Relaxed structures: LaNiBN

Films of LaNiBN with (100) faces were cut to different thicknesses. Each has the bulk's composition, and bare surfaces. The in-plane lattice was held at the bulk's, and all atoms relaxed.

The (100) surface of LaNiBN (P4/nmm), 3.8 Å film, relaxed in PBE (VASP):
8
Lattice="3.7458 0 0 0 7.4705 0 0 0 14.8757" pbc="T T F"
La 1.873 1.283 6.497
Ni 0 3.968 6.706
B 1.873 4.916 6.675
N 1.873 6.332 6.837
N 0 1.138 8.039
B 0 2.555 8.201
Ni 1.873 3.503 8.169
La 0 6.188 8.378

The (100) surface of LaNiBN (P4/nmm), 5.6 Å film, relaxed in PBE (VASP):
12
Lattice="3.7458 0 0 0 7.4705 0 0 0 16.7514" pbc="T T F"
La 1.873 1.289 6.546
B 1.873 4.888 6.591
N 1.873 6.26 6.556
Ni 0 3.793 6.735
N 0 1.127 8.376
B 0 2.581 8.376
Ni 1.873 3.656 8.376
La 0 6.161 8.376
Ni 0 3.793 10.016
La 1.873 1.289 10.205
B 1.873 4.888 10.16
N 1.873 6.26 10.196

The (100) surface of LaNiBN (P4/nmm), 7.5 Å film, relaxed in PBE (VASP):
16
Lattice="3.7458 0 0 0 7.4705 0 0 0 18.6271" pbc="T T F"
La 1.873 1.323 6.509
B 1.873 4.883 6.609
N 1.873 6.267 6.611
Ni 0 3.848 6.723
N 0 1.183 8.217
B 0 2.633 8.36
Ni 1.873 3.721 8.437
La 0 6.158 8.392
La 1.873 1.312 10.235
Ni 0 3.75 10.19
B 1.873 4.838 10.267
N 1.873 6.287 10.41
Ni 1.873 3.622 11.905
N 0 1.203 12.016
B 0 2.587 12.018
La 0 6.148 12.118
